Relaxed structures: Pt2Ni3CuAl6

In Pt2Ni3CuAl6, every Cu atom was replaced by Ti, Co, Ag or Ir. Each began in the structure of Pt2Ni3CuAl6, and the atoms and the lattice relaxed within its symmetry.

Pt2Ni3CuAl6 (Amm2), relaxed in PBEsol (GPAW):
{"group": "Amm2", "cell": {"a": 2.935, "b": 5.948, "c": 17.654}, "sites": [["Al", "4e", 0.5, 0.2423, 0.0768], ["Al", "4e", 0.5, 0.2425, 0.9147], ["Al", "4e", 0.5, 0.2483, 0.7588], ["Cu", "2a", 0, 0, 0.4953], ["Ni", "2a", 0, 0, 0.3374], ["Ni", "2a", 0, 0, 0.8351], ["Ni", "2a", 0, 0, 0.9965], ["Pt", "2a", 0, 0, 0.1702], ["Pt", "2a", 0, 0, 0.6651]]}

Pt2Ni3TiAl6 (Amm2), relaxed in PBEsol (GPAW):
{"group": "Amm2", "cell": {"a": 2.841, "b": 6.581, "c": 17.203}, "sites": [["Al", "4e", 0.5, 0.2189, 0.9124], ["Al", "4e", 0.5, 0.2199, 0.0806], ["Al", "4e", 0.5, 0.2406, 0.7558], ["Ni", "2a", 0, 0, 0.3436], ["Ni", "2a", 0, 0, 0.8276], ["Ni", "2a", 0, 0, 0.9971], ["Pt", "2a", 0, 0, 0.1793], ["Pt", "2a", 0, 0, 0.6591], ["Ti", "2a", 0, 0, 0.4955]]}

Pt2Ni3CoAl6 (Amm2), spin-polarized, relaxed in PBEsol (GPAW):
{"group": "Amm2", "cell": {"a": 2.908, "b": 5.749, "c": 18.064}, "sites": [["Al", "4e", 0.5, 0.2477, 0.4172], ["Al", "4e", 0.5, 0.2493, 0.5728], ["Al", "4e", 0.5, 0.2495, 0.7598], ["Co", "2a", 0, 0, 0.4966], ["Ni", "2a", 0, 0, 0.3384], ["Ni", "2a", 0, 0, 0.8385], ["Ni", "2a", 0, 0, 0.9952], ["Pt", "2a", 0, 0, 0.1661], ["Pt", "2a", 0, 0, 0.6655]]}

Pt2Ni3AgAl6 (Amm2), relaxed in PBEsol (GPAW):
{"group": "Amm2", "cell": {"a": 2.928, "b": 6.102, "c": 17.898}, "sites": [["Ag", "2a", 0, 0, 0.4957], ["Al", "4e", 0.5, 0.2277, 0.0815], ["Al", "4e", 0.5, 0.231, 0.9107], ["Al", "4e", 0.5, 0.2454, 0.7582], ["Ni", "2a", 0, 0, 0.3366], ["Ni", "2a", 0, 0, 0.8323], ["Ni", "2a", 0, 0, 0.9955], ["Pt", "2a", 0, 0, 0.1756], ["Pt", "2a", 0, 0, 0.6637]]}

Pt2Ni3IrAl6 (Amm2), relaxed in PBEsol (GPAW):
{"group": "Amm2", "cell": {"a": 2.927, "b": 5.828, "c": 18.218}, "sites": [["Al", "4e", 0.5, 0.2387, 0.0769], ["Al", "4e", 0.5, 0.2426, 0.9134], ["Al", "4e", 0.5, 0.2485, 0.7595], ["Ir", "2a", 0, 0, 0.4969], ["Ni", "2a", 0, 0, 0.3376], ["Ni", "2a", 0, 0, 0.8355], ["Ni", "2a", 0, 0, 0.9943], ["Pt", "2a", 0, 0, 0.1705], ["Pt", "2a", 0, 0, 0.6655]]}
